Crystal record: Hf3SnSe3S5 (Cm)

This crystal was built from SnSe2 (P-3m1) by replacing 62.5% of the Se by S in an ordered pattern, then replacing 75% of the Sn by Hf in an ordered pattern.

Structure relaxed by PBE+D3(BJ) in the program GPAW.

Computing times, on virtual CPUs of a shared server
Method | k-points | One run
PBE+D3(BJ) (GPAW) | 5×5×5 | 3 min on 4 CPUs
One run is the wall time to compute the 12-atom cell from scratch, at fixed geometry with those k-points, plus any analysis of its bands, orbitals and charges, which differs between methods.

The density of states is a broadened average over interpolated bands, and can be 20% or more from the value at the Fermi level itself. The formation energy's elemental references include the S8 molecule.

Property | PBE+D3(BJ)
Formation energy (eV/atom) | −1.242
Volume per atom (Å³) | 23.03
Density of states within 0.4 eV of E_F (states/eV per atom) | 0.14

It has no band gap in PBE+D3(BJ), and the states at the Fermi level are mainly S p and Se p.

Its PBE+D3(BJ) energy of mixing from Sn4Se3S5 and Hf4Se3S5 in the Cm structure is +51 meV/atom.

data_Hf3SnSe3S5
_symmetry_space_group_name_H-M 'Cm'
_symmetry_Int_Tables_number 8
_cell_length_a 12.722
_cell_length_b 7.382
_cell_length_c 5.885
_cell_angle_alpha 90
_cell_angle_beta 90.33
_cell_angle_gamma 90
loop_
_atom_site_label
_atom_site_fract_x
_atom_site_fract_y
_atom_site_fract_z
S1 0.4159 0.247 0.7549
Se1 0.6668 0 0.7197
S2 0.1646 0 0.7518
S3 0.0872 0.2569 0.2433
Se2 0.8295 0 0.2733
Se3 0.3338 0 0.2705
Sn1 0.9993 0 0.0106
Hf1 0.2498 0.2461 0.9901
Hf2 0.5003 0 0.9976